V6RhSb (Pm-3)

The starting structure is a calculated one from the Open Quantum Materials Database.

PBEsol: plane-wave DFT (our DFT code), gave the structure
MACE-MPA-0: machine-learned potential, relaxed for itself

Computing times, on virtual CPUs of a shared AMD EPYC server
Method | k-points | One run
PBEsol (our DFT code) | 8×8×8 | 30 s on 1 CPU
r2SCAN (VASP) | 8×8×8 | not given
r2SCANh (VASP) | 4×4×4 | not given
HSE06 (our DFT code) | 8×8×8 | 51 s on 8 CPUs
MACE-MPA-0 | n/a | under 1 s on 1 CPU
PBEsol+DMFT (w2dynamics) | 8×8×8 | not given
One run is the wall time to compute the 8-atom cell from scratch, at fixed geometry with those k-points, plus any analysis of its bands, orbitals and charges, which differs between methods. DMFT's k-points and times are for primitive cells, which can have fewer atoms, and one run covers its bands and all the iterations of its loop.

data_V6RhSb
_symmetry_space_group_name_H-M 'Pm-3'
_symmetry_Int_Tables_number 200
_cell_length_a 4.805
_cell_length_b 4.805
_cell_length_c 4.805
_cell_angle_alpha 90
_cell_angle_beta 90
_cell_angle_gamma 90
loop_
_atom_site_label
_atom_site_fract_x
_atom_site_fract_y
_atom_site_fract_z
V1 0 0.5 0.2408
Rh1 0 0 0
Sb1 0.5 0.5 0.5

At 0 K, MACE-MPA-0 finds no imaginary vibration in a supercell of 64 atoms.

Property | Method and value
Formation energy (eV/atom) | PBEsol gives −0.218, MACE-MPA-0 gives −0.196
Volume per atom (Å³) | PBEsol gives 13.86, MACE-MPA-0 gives 14.18
Bulk modulus (GPa) | MACE-MPA-0 gives 155

It has no band gap in PBEsol. It has none in HSE06 either. The hybrid r2SCANh+SOC in our DFT code has no result, as its electronic state failed the program's own checks. Dynamical mean-field theory (PBEsol+DMFT in w2dynamics; U = 4.5 eV and J = 0.67 eV on Rh d; U = 4.9 eV and J = 0.64 eV on V d; a static U of 2 eV on Sb p) describes the paramagnet at 600 K. Such results depend on U and J, and some true Mott insulators stay metals. The paramagnet is a Fermi liquid. It has a mass enhancement of 1.3 and no large unscreened d moment.